Relaxed structures: Ta3V2C5

Films of Ta3V2C5 with (100) faces were cut to different thicknesses. Each has the bulk's composition, and bare surfaces. Indices refer to the conventional cell of the ordered crystal (C2/m). On the cubic axes of the simpler crystal in which V and Ta aren't told apart, (100) is of the type {211}. The in-plane lattice was held at the bulk's, and all atoms relaxed.

The (100) surface of Ta3V2C5 (C2/m), 4.4 Å film, relaxed in r2SCAN:
10
Lattice="7.5626 0 0 0 3.0822 0 0 0 16.5205" pbc="T T F"
C 0.197 1.541 6.643
Ta 3.717 1.541 6.704
V 1.097 0 7.258
C 4.965 0 7.366
C 2.527 1.541 8.26
Ta 6.308 1.541 8.26
C 0.088 0 9.155
V 3.957 0 9.262
Ta 1.336 1.541 9.817
C 4.857 1.541 9.878

The (100) surface of Ta3V2C5 (C2/m), 4.4 Å film, relaxed in PBEsol:
10
Lattice="7.5077 0 0 0 3.0663 0 0 0 16.5205" pbc="T T F"
C 0.205 1.533 6.659
Ta 3.687 1.533 6.686
V 1.102 0 7.31
C 4.935 0 7.355
C 2.508 1.533 8.26
Ta 6.262 1.533 8.26
C 0.081 0 9.166
V 3.914 0 9.211
Ta 1.329 1.533 9.834
C 4.811 1.533 9.862

The (100) surface of Ta3V2C5 (C2/m), 8.9 Å film, relaxed in r2SCAN:
20
Lattice="7.5626 0 0 0 3.0822 0 0 0 20.9481" pbc="T T F"
C 0.276 1.541 6.669
Ta 3.653 1.541 6.716
C 4.942 0 7.273
V 1.113 0 7.423
Ta 6.289 1.541 8.114
C 2.551 1.541 8.325
C 0.033 0 9.103
V 3.78 0 9.281
C 5.002 1.541 9.984
Ta 1.331 1.541 10.068
Ta 6.248 0 10.88
C 2.578 0 10.964
V 3.8 1.541 11.667
C 7.546 1.541 11.845
C 5.028 0 12.623
Ta 1.291 0 12.834
V 6.467 1.541 13.525
C 2.637 1.541 13.675
Ta 3.927 0 14.232
C 7.303 0 14.28

The (100) surface of Ta3V2C5 (C2/m), 8.9 Å film, relaxed in PBEsol:
20
Lattice="7.5077 0 0 0 3.0663 0 0 0 20.9481" pbc="T T F"
C 0.296 1.533 6.69
Ta 3.627 1.533 6.715
C 4.908 0 7.278
V 1.127 0 7.472
Ta 6.244 1.533 8.131
C 2.535 1.533 8.334
C 0.032 0 9.113
V 3.75 0 9.271
C 4.955 1.533 9.979
Ta 1.318 1.533 10.083
Ta 6.206 0 10.865
C 2.57 0 10.969
V 3.775 1.533 11.677
C 7.492 1.533 11.835
C 4.99 0 12.614
Ta 1.281 0 12.817
V 6.398 1.533 13.476
C 2.617 1.533 13.67
Ta 3.898 0 14.233
C 7.229 0 14.259

The (100) surface of Ta3V2C5 (C2/m), 13.3 Å film, relaxed in r2SCAN:
30
Lattice="7.5626 0 0 0 3.0822 0 0 0 25.3757" pbc="T T F"
C 0.261 1.541 6.649
Ta 3.668 1.541 6.698
C 4.951 0 7.266
V 1.104 0 7.392
Ta 6.284 1.541 8.112
C 2.555 1.541 8.296
C 0.024 0 9.094
V 3.788 0 9.281
Ta 1.331 1.541 9.999
C 5.004 1.541 9.996
C 2.588 0 10.931
Ta 6.234 0 10.918
V 3.772 1.541 11.723
C 7.526 1.541 11.823
Ta 1.272 0 12.688
C 5.053 0 12.688
C 2.58 1.541 13.553
V 6.334 1.541 13.653
C 7.518 0 14.444
Ta 3.872 0 14.457
Ta 1.212 1.541 15.376
C 5.102 1.541 15.38
V 6.318 0 16.094
C 2.52 0 16.282
C 7.551 1.541 17.08
Ta 3.822 1.541 17.264
V 1.439 0 17.984
C 5.155 0 18.11
C 2.283 1.541 18.726
Ta 6.438 1.541 18.678

The (100) surface of Ta3V2C5 (C2/m), 13.3 Å film, relaxed in PBEsol:
30
Lattice="7.5077 0 0 0 3.0663 0 0 0 25.3757" pbc="T T F"
C 0.275 1.533 6.685
Ta 3.639 1.533 6.712
C 4.914 0 7.283
V 1.114 0 7.46
Ta 6.236 1.533 8.144
C 2.535 1.533 8.318
C 0.019 0 9.118
V 3.755 0 9.282
Ta 1.316 1.533 10.033
C 4.957 1.533 10.002
C 2.583 0 10.944
Ta 6.194 0 10.909
V 3.755 1.533 11.743
C 7.464 1.533 11.832
Ta 1.263 0 12.688
C 5.016 0 12.688
C 2.568 1.533 13.544
V 6.278 1.533 13.633
C 7.45 0 14.431
Ta 3.839 0 14.466
Ta 1.209 1.533 15.343
C 5.076 1.533 15.373
V 6.278 0 16.094
C 2.506 0 16.257
C 7.498 1.533 17.057
Ta 3.797 1.533 17.231
V 1.411 0 17.916
C 5.119 0 18.092
C 2.25 1.533 18.69
Ta 6.394 1.533 18.664

The (100) surface of Ta3V2C5 (C2/m), 17.7 Å film, relaxed in r2SCAN:
40
Lattice="7.5626 0 0 0 3.0822 0 0 0 29.8032" pbc="T T F"
C 0.265 1.541 6.633
Ta 3.675 1.541 6.682
C 4.957 0 7.253
V 1.111 0 7.374
Ta 6.292 1.541 8.097
C 2.56 1.541 8.278
C 0.031 0 9.078
V 3.793 0 9.265
Ta 1.339 1.541 9.984
C 5.007 1.541 9.98
C 2.59 0 10.916
Ta 6.24 0 10.905
V 3.771 1.541 11.693
C 7.53 1.541 11.812
Ta 1.268 0 12.684
C 5.059 0 12.661
C 2.571 1.541 13.54
V 6.349 1.541 13.671
Ta 3.88 0 14.381
C 7.517 0 14.451
Ta 1.19 1.541 15.422
C 5.115 1.541 15.352
V 6.284 0 16.132
C 2.499 0 16.263
C 0.011 1.541 17.142
Ta 3.802 1.541 17.12
C 5.102 0 17.992
V 1.299 0 18.11
C 2.48 1.541 18.887
Ta 6.393 1.541 18.898
C 0.063 0 19.823
Ta 3.731 0 19.819
V 1.277 1.541 20.538
C 5.039 1.541 20.725
C 2.51 0 21.525
Ta 6.341 0 21.706
V 3.959 1.541 22.43
C 0.113 1.541 22.55
Ta 1.395 0 23.121
C 4.805 0 23.171

The (100) surface of Ta3V2C5 (C2/m), 17.7 Å film, relaxed in PBEsol:
40
Lattice="7.5077 0 0 0 3.0663 0 0 0 29.8032" pbc="T T F"
C 0.278 1.533 6.684
Ta 3.643 1.533 6.71
C 4.917 0 7.283
V 1.119 0 7.457
Ta 6.241 1.533 8.143
C 2.538 1.533 8.316
C 0.024 0 9.118
V 3.757 0 9.279
Ta 1.321 1.533 10.032
C 4.957 1.533 10
C 2.583 0 10.944
Ta 6.196 0 10.908
V 3.753 1.533 11.733
C 7.466 1.533 11.833
Ta 1.256 0 12.699
C 5.02 0 12.675
C 2.555 1.533 13.547
V 6.289 1.533 13.659
Ta 3.845 0 14.409
C 7.448 0 14.45
Ta 1.188 1.533 15.395
C 5.093 1.533 15.354
V 6.252 0 16.144
C 2.478 0 16.256
C 0.013 1.533 17.128
Ta 3.777 1.533 17.105
C 5.075 0 17.971
V 1.28 0 18.07
C 2.45 1.533 18.86
Ta 6.345 1.533 18.895
C 0.076 0 19.803
Ta 3.712 0 19.771
V 1.276 1.533 20.524
C 5.009 1.533 20.686
C 2.496 0 21.487
Ta 6.3 0 21.66
V 3.914 1.533 22.346
C 0.116 1.533 22.52
Ta 1.39 0 23.093
C 4.755 0 23.119
